Crystal record: Bi2PbO5 (Cmc21)

Bi2PbO5 was modelled from Bi2GeO5 (Cmc21) by replacing Ge by Pb.

We optimised the atoms and lattice with plane-wave r2SCAN in VASP, keeping the symmetry. We then ran the hybrid HSE06 (VASP) on the result. For comparison we relaxed it with PBEsol (VASP) and the machine-learned potential MACE-MPA-0.

Computing times, on virtual CPUs of a shared Intel Xeon server
Method | k-points | One run
r2SCAN (VASP) | 5×5×5 | 3.7 min on 6 CPUs
PBEsol (VASP) | 5×5×5 | 5.1 min on 2 CPUs
TASK (VASP) | 5×5×5 | 3.7 min on 4 CPUs
mBJ (VASP) | 5×5×5 | 26 min on 2 CPUs
HSE06 (VASP) | 3×3×3 | 13 min on 16 CPUs
MACE-MPA-0 | n/a | under 1 s on 1 CPU
One run is the wall time to compute the 16-atom cell from scratch, at fixed geometry with those k-points, plus any analysis of its bands, orbitals and charges, which differs between methods.

Spin-orbit coupling is left out of the properties listed below, though the crystal holds Bi and Pb. Optical values are for the mean permittivity over polarisations, from direct transitions, broadened by 0.1 eV or more, and lack excitons, local fields and phonons. They have a k-mesh of their own (8×8×8), which can leave them a few per cent off. For HSE06 they come from the transitions of r2SCAN, all moved by the difference between the direct gaps, which can jump by a few tenths of an eV where that gap changes its k-point or its bands. The onset of absorption is not the band gap. In tests on known crystals, it was typically 23% too low in PBEsol and 8% too low in r2SCAN, but 9% too high with the hybrid HSE06. In tests on transparent crystals, the index at 589 nm was typically 11% too high in PBEsol and 6% too high in r2SCAN, and 3 or 4% off with the hybrid HSE06. In tests on known crystals, the index and extinction at 193 nm were typically 0.1 off, and at times 0.6. A method whose gap is too narrow can find absorption in a crystal that is really transparent at that wavelength.

The crystal is orthorhombic, Cmc21 (No. 36), with a = 17.143 Å, b = 5.421 Å, c = 5.360 Å. Its sites are O 4a (0, 0.337, 0.125), 8b (0.3875, 0.318, 0.093), 8b (0.2481, 0.006, 0.291); Pb 4a (0, 0.720, 0.022); Bi 8b (0.1741, 0.229, 0.025). Bi has 6 O at 2.19 to 2.56 Å; Pb has 4 O at 2.04 to 2.15 Å.

At 0 K, MACE-MPA-0 finds no imaginary vibration in a supercell of 32 atoms.

Property | r2SCAN | HSE06 | PBEsol | MACE-MPA-0
Band gap (eV) | 1.15 | 1.93 | 0.74 | n/a
Formation energy (eV/atom) | −1.153 | n/a | −1.113 | −1.223
Volume per atom (Å³) | 15.57 | n/a | 15.17 | 16.96
Onset of strong absorption (10 per μm), in eV | 2.31 | 3.01 | 1.96 | n/a
Reflectance at 589 nm (%) | 24.6 | 18.8 | 27.7 | n/a
Refractive index at 589 nm | 2.94 | 2.53 | 3.06 | n/a
Extinction coefficient at 193 nm | 1.21 | 1.10 | 1.88 | n/a
Bulk modulus (GPa) | n/a | n/a | n/a | 34

In r2SCAN the gap is indirect; the valence edge is mainly O p and Bi s.